Pt2Cu3Ag2 (R3m)

This crystal was modelled from Pt2Cu3Al2 (R3m; itself made from Cu by substitution) by replacing Al by Ag.

Method
Structure relaxed by r2SCAN in the program VASP. Relaxed separately: PBEsol (Quantum ESPRESSO) and the machine-learned potential PET-OMAD-S.

Computing times, on virtual CPUs of a shared Intel Xeon server
Method | k-points | One run
r2SCAN (VASP) | 15×15×15 | not given
PBEsol (Quantum ESPRESSO) | 15×15×15 | 10 min on 16 CPUs
PET-OMAD-S | n/a | under 1 s on 1 CPU
One run is the wall time to compute the 7-atom cell from scratch, at fixed geometry with those k-points, plus any analysis of its bands, orbitals and charges, which differs between methods.

The density of states is a broadened average over interpolated bands, and can be 20% or more from the value at the Fermi level itself.

Structure
The crystal is trigonal (R3m). Its primitive cell in extended XYZ format, in Å:
7
Lattice="-2.7491 0 0 1.3745 -2.3808 0 1.3745 0.7936 15.3625" pbc="T T T"
Ag 0 0 6.526
Ag 0 -1.587 2.12
Cu 0 -1.587 15.28
Cu 1.375 -0.794 11.058
Cu -1.375 -0.794 4.335
Pt 0 0 13.171
Pt 0 -1.587 8.96

Stability
At 0 K, PET-OMAD-S finds no imaginary vibration at the zone centre.

Properties
Property | Method and value
Formation energy (eV/atom) | r2SCAN gives −0.035, PBEsol gives −0.022, PET-OMAD-S gives −0.021
Volume per atom (Å³) | r2SCAN gives 14.36, PBEsol gives 14.00, PET-OMAD-S gives 14.03
Bulk modulus (GPa) | PET-OMAD-S gives 167
Density of states at E_F (states/eV per atom) | r2SCAN gives 0.34, PBEsol gives 0.36

It has no band gap in r2SCAN.